Relaxed structures: Nb3Cr

One point defect at a time was put into Nb3Cr: Cr vacancy; Nb-on-Cr antisite; Nb vacancy (next to 4 Cr and 4 Nb). The perfect cell has 32 atoms. Its lattice was held, and the atoms relaxed.

Nb3Cr (Fm-3m), relaxed in TM (VASP):
{"group": "Fm-3m", "cell": {"a": 6.365}, "sites": [["Cr", "4b", 0, 0, 0.5], ["Nb", "4a", 0, 0, 0], ["Nb", "8c", 0.25, 0.25, 0.25]]}

A neutral Cr vacancy in Nb3Cr (Fm-3m), 32-atom cell, relaxed in r2SCAN (our DFT code):
{"group": "Fm-3m", "cell": {"a": 12.778}, "sites": [["Cr", "4a", 0, 0, 0], ["Cr", "24d", 0, 0.25, 0.25], ["Nb", "8c", 0.25, 0.25, 0.25], ["Nb", "24e", 0, 0, 0.247], ["Nb", "32f", 0.1239, 0.1239, 0.3761], ["Nb", "32f", 0.1262, 0.1262, 0.1262]]}

A neutral Cr vacancy in Nb3Cr (Fm-3m), 32-atom cell, relaxed in PBEsol (our DFT code):
{"group": "Fm-3m", "cell": {"a": 12.671}, "sites": [["Cr", "4a", 0, 0, 0], ["Cr", "24d", 0, 0.25, 0.25], ["Nb", "8c", 0.25, 0.25, 0.25], ["Nb", "24e", 0, 0, 0.2469], ["Nb", "32f", 0.1236, 0.1236, 0.3764], ["Nb", "32f", 0.1262, 0.1262, 0.1262]]}

A neutral Cr vacancy in Nb3Cr (Fm-3m), 32-atom cell, relaxed in TM (VASP):
{"group": "Fm-3m", "cell": {"a": 12.729}, "sites": [["Cr", "4a", 0, 0, 0], ["Cr", "24d", 0, 0.25, 0.25], ["Nb", "8c", 0.25, 0.25, 0.25], ["Nb", "24e", 0, 0, 0.2466], ["Nb", "32f", 0.1237, 0.1237, 0.3763], ["Nb", "32f", 0.1262, 0.1262, 0.1262]]}

A neutral Nb-on-Cr antisite in Nb3Cr (Fm-3m), 32-atom cell, relaxed in r2SCAN (our DFT code):
{"group": "Fm-3m", "cell": {"a": 12.778}, "sites": [["Cr", "4a", 0, 0, 0], ["Cr", "24d", 0, 0.25, 0.25], ["Nb", "4b", 0, 0, 0.5], ["Nb", "8c", 0.25, 0.25, 0.25], ["Nb", "24e", 0, 0, 0.2502], ["Nb", "32f", 0.1242, 0.1242, 0.1242], ["Nb", "32f", 0.1278, 0.1278, 0.3722]]}

A neutral Nb-on-Cr antisite in Nb3Cr (Fm-3m), 32-atom cell, relaxed in PBEsol (our DFT code):
{"group": "Fm-3m", "cell": {"a": 12.671}, "sites": [["Cr", "4a", 0, 0, 0], ["Cr", "24d", 0, 0.25, 0.25], ["Nb", "4b", 0, 0, 0.5], ["Nb", "8c", 0.25, 0.25, 0.25], ["Nb", "24e", 0, 0, 0.2496], ["Nb", "32f", 0.1244, 0.1244, 0.1244], ["Nb", "32f", 0.1275, 0.1275, 0.3725]]}

A neutral Nb-on-Cr antisite in Nb3Cr (Fm-3m), 32-atom cell, relaxed in TM (VASP):
{"group": "Fm-3m", "cell": {"a": 12.729}, "sites": [["Cr", "4a", 0, 0, 0], ["Cr", "24d", 0, 0.25, 0.25], ["Nb", "4b", 0, 0, 0.5], ["Nb", "8c", 0.25, 0.25, 0.25], ["Nb", "24e", 0, 0, 0.2502], ["Nb", "32f", 0.1243, 0.1243, 0.1243], ["Nb", "32f", 0.1277, 0.1277, 0.3723]]}

A neutral Nb vacancy (next to 4 Cr and 4 Nb) in Nb3Cr (Fm-3m), 32-atom cell, relaxed in r2SCAN (our DFT code):
{"group": "F-43m", "cell": {"a": 12.778}, "sites": [["Cr", "16e", 0.1264, 0.1264, 0.8736], ["Cr", "16e", 0.1274, 0.1274, 0.3726], ["Nb", "4b", 0, 0, 0.5], ["Nb", "4c", 0.25, 0.25, 0.25], ["Nb", "4d", 0.25, 0.25, 0.75], ["Nb", "16e", 0.1118, 0.1118, 0.1118], ["Nb", "16e", 0.1268, 0.1268, 0.6268], ["Nb", "24f", 0, 0, 0.253], ["Nb", "24g", 0.0039, 0.25, 0.25]]}

A neutral Nb vacancy (next to 4 Cr and 4 Nb) in Nb3Cr (Fm-3m), 32-atom cell, relaxed in PBEsol (our DFT code):
{"group": "F-43m", "cell": {"a": 12.671}, "sites": [["Cr", "16e", 0.1268, 0.1268, 0.8732], ["Cr", "16e", 0.1275, 0.1275, 0.3725], ["Nb", "4b", 0, 0, 0.5], ["Nb", "4c", 0.25, 0.25, 0.25], ["Nb", "4d", 0.25, 0.25, 0.75], ["Nb", "16e", 0.1126, 0.1126, 0.1126], ["Nb", "16e", 0.1263, 0.1263, 0.6263], ["Nb", "24f", 0, 0, 0.2527], ["Nb", "24g", 0.0035, 0.25, 0.25]]}

A neutral Nb vacancy (next to 4 Cr and 4 Nb) in Nb3Cr (Fm-3m), 32-atom cell, relaxed in TM (VASP):
{"group": "F-43m", "cell": {"a": 12.729}, "sites": [["Cr", "16e", 0.1267, 0.1267, 0.8733], ["Cr", "16e", 0.1271, 0.1271, 0.3729], ["Nb", "4b", 0, 0, 0.5], ["Nb", "4c", 0.25, 0.25, 0.25], ["Nb", "4d", 0.25, 0.25, 0.75], ["Nb", "16e", 0.1106, 0.1106, 0.1106], ["Nb", "16e", 0.1267, 0.1267, 0.6267], ["Nb", "24f", 0, 0, 0.2539], ["Nb", "24g", 0.0039, 0.25, 0.25]]}
